Relaxed structures: ZrPtSSe3

One point defect at a time was put into ZrPtSSe3: S-on-Se antisite (site 3 of 3); Pt-on-Zr antisite; S-on-Pt antisite. The perfect cell has 24 atoms. Its lattice was held, and the atoms relaxed.

ZrPtSSe3 (Pm), relaxed in r2SCAN+D3(BJ):
{"group": "Pm", "cell": {"a": 5.957, "b": 3.704, "c": 6.103, "beta": 90.9}, "sites": [["Pt", "1b", 0.0081, 0.5, 0.5241], ["S", "1a", 0.254, 0, 0.6462], ["Se", "1a", 0.78, 0, 0.3572], ["Se", "1b", 0.247, 0.5, 0.1842], ["Se", "1b", 0.7108, 0.5, 0.8327], ["Zr", "1a", 0.0001, 0, 0.9556]]}

A neutral S-on-Se antisite (site 3 of 3) in ZrPtSSe3 (Pm), 24-atom cell, relaxed in r2SCAN+D3(BJ):
24
Lattice="-5.9065 0 -6.0577 6.0077 0 -6.1469 -5.9571 -7.4087 0.0446" pbc="T T T"
Se -4.399 -5.557 -11.043
Se -7.195 -7.406 -9.973
Se -1.226 -3.708 -10.006
Pt -5.845 -5.557 -8.962
Pt 0.118 -1.848 -9.008
S -4.38 -7.4 -8.222
S -4.38 -3.713 -8.222
Se -7.626 -5.557 -7.061
S -1.512 -5.557 -7.132
Se -1.672 -1.86 -7.108
Zr 0.031 -3.729 -6.386
Zr 0.047 -0.006 -6.371
Zr -5.91 -3.698 -6.326
Se 1.501 -1.864 -4.994
Se -4.454 -5.557 -4.938
Se -4.456 -1.84 -4.95
Se -7.233 -7.405 -3.859
Se -1.289 -3.707 -3.916
Pt -5.874 -5.557 -2.854
Pt 0.068 -1.856 -2.906
S 1.533 -0.013 -2.167
S -4.425 -3.692 -2.123
Se -1.722 -1.845 -1.006
Zr -5.977 -7.384 -0.239

A neutral S-on-Se antisite (site 3 of 3) in ZrPtSSe3 (Pm), 24-atom cell, relaxed in rVV10:
24
Lattice="-5.8941 0 -6.1561 5.9883 0 -6.2402 -5.9412 -7.5329 0.042" pbc="T T T"
Se -4.366 -5.65 -11.235
Se -1.256 -3.769 -10.18
Se -7.211 -7.53 -10.148
Pt -5.835 -5.65 -9.099
Pt 0.114 -1.879 -9.144
S -4.334 -7.523 -8.343
S -4.334 -3.777 -8.343
S -1.545 -5.65 -7.219
Se -1.712 -1.889 -7.188
Se -7.648 -5.65 -7.141
Zr 0.022 -3.794 -6.505
Zr 0.047 -0.007 -6.487
Zr -5.894 -3.76 -6.445
Se 1.522 -1.898 -5.089
Se -4.412 -5.65 -5.033
Se -4.419 -1.868 -5.047
Se -1.317 -3.77 -3.992
Se -7.244 -7.531 -3.939
Pt -5.858 -5.65 -2.9
Pt 0.067 -1.888 -2.945
S 1.564 -0.013 -2.188
S -4.377 -3.753 -2.146
Se -1.759 -1.877 -0.99
Zr -5.966 -7.505 -0.265

A neutral Pt-on-Zr antisite in ZrPtSSe3 (Pm), 24-atom cell, relaxed in r2SCAN+D3(BJ):
24
Lattice="-5.9065 0 -6.0577 6.0077 0 -6.1469 -5.9571 -7.4087 0.0446" pbc="T T T"
Pt 0.068 0 -12.151
Se -4.439 -5.639 -11.044
Se -1.226 -3.672 -10.071
Se -1.215 0 -10.019
Pt -5.841 -5.559 -8.956
Pt 0.116 -1.849 -9
S -4.37 -3.709 -8.276
S 1.587 0 -8.256
Se -1.507 -5.696 -7.127
Se -7.615 -5.537 -7.065
Se -1.658 -1.871 -7.11
Zr -5.884 -3.689 -6.364
Zr 0.073 -3.72 -6.408
Zr 0.071 0 -6.354
Se -4.41 -5.543 -4.989
Se 1.547 -1.866 -5.034
Se -4.49 -1.769 -4.941
Se -1.277 -3.737 -3.969
Se -1.293 0 -3.936
Pt 0.065 -1.866 -2.981
Pt -5.892 -5.543 -2.936
S -4.421 -3.699 -2.174
S 1.218 0 -1.973
Se -1.557 -1.712 -1.024

A neutral Pt-on-Zr antisite in ZrPtSSe3 (Pm), 24-atom cell, relaxed in rVV10:
24
Lattice="-5.8941 0 -6.1561 5.9883 0 -6.2402 -5.9412 -7.5329 0.042" pbc="T T T"
Pt 0.065 0 -12.338
Se -4.4 -5.713 -11.227
Se -1.256 -3.733 -10.246
Se -1.256 0 -10.17
Pt -5.83 -5.649 -9.085
Pt 0.111 -1.884 -9.127
S -4.323 -3.769 -8.395
S 1.62 0 -8.373
Se -1.544 -5.778 -7.224
Se -7.644 -5.634 -7.15
Se -1.703 -1.899 -7.192
Zr -5.873 -3.762 -6.484
Zr 0.069 -3.771 -6.526
Zr 0.068 0 -6.475
Se -4.368 -5.641 -5.088
Se 1.573 -1.892 -5.13
Se -4.447 -1.82 -5.029
Se -1.303 -3.8 -4.048
Se -1.322 0 -4.017
Pt -5.876 -5.636 -2.99
Pt 0.065 -1.897 -3.032
S -4.37 -3.764 -2.197
S 1.242 0 -2.005
Se -1.591 -1.755 -1.026

A neutral S-on-Pt antisite in ZrPtSSe3 (Pm), 24-atom cell, relaxed in r2SCAN+D3(BJ):
24
Lattice="-5.9065 0 -6.0577 6.0077 0 -6.1469 -5.9571 -7.4087 0.0446" pbc="T T T"
Se -4.348 -5.557 -11.107
Se -7.21 -7.38 -10.017
Se -1.25 -3.696 -9.986
S -5.839 -5.557 -9.257
Pt 0.107 -1.82 -8.994
S 1.609 -0.079 -8.188
S -4.348 -3.626 -8.143
Se -1.66 -5.557 -7.11
Se -1.669 -1.84 -7.091
Se -7.613 -5.557 -6.991
Zr 0.046 -3.68 -6.412
Zr -5.896 -3.691 -6.262
Zr 0.061 -0.014 -6.307
Se 1.523 -1.886 -4.969
Se -4.424 -5.557 -4.92
Se -4.434 -1.819 -4.924
Se -1.303 -3.733 -3.96
Se -1.3 -0.009 -3.884
Pt -5.884 -5.557 -2.853
Pt 0.056 -1.884 -2.892
S 1.524 -0.028 -2.193
S -4.433 -3.676 -2.148
Se -1.719 -1.864 -0.989
Zr -0.004 -0.024 -0.31

A neutral S-on-Pt antisite in ZrPtSSe3 (Pm), 24-atom cell, relaxed in rVV10:
24
Lattice="-5.8941 0 -6.1561 5.9883 0 -6.2402 -5.9412 -7.5329 0.042" pbc="T T T"
Se -4.269 -5.65 -11.309
Se -7.228 -7.515 -10.197
Se -1.274 -3.756 -10.159
S -5.842 -5.65 -9.417
Pt 0.103 -1.853 -9.124
S -4.3 -3.681 -8.254
S 1.641 -0.085 -8.296
Se -1.689 -5.65 -7.184
Se -1.707 -1.882 -7.171
Se -7.689 -5.65 -7.035
Zr 0.057 -3.743 -6.528
Zr -5.895 -3.752 -6.393
Zr 0.046 -0.014 -6.435
Se 1.542 -1.904 -5.063
Se -4.397 -5.65 -5.029
Se -4.399 -1.862 -5.021
Se -1.334 -3.784 -4.041
Se -1.322 -0.01 -3.961
Pt -5.864 -5.65 -2.9
Pt 0.056 -1.914 -2.926
S -4.38 -3.739 -2.176
S 1.561 -0.028 -2.218
Se -1.755 -1.884 -0.972
Zr 0.01 -0.024 -0.33
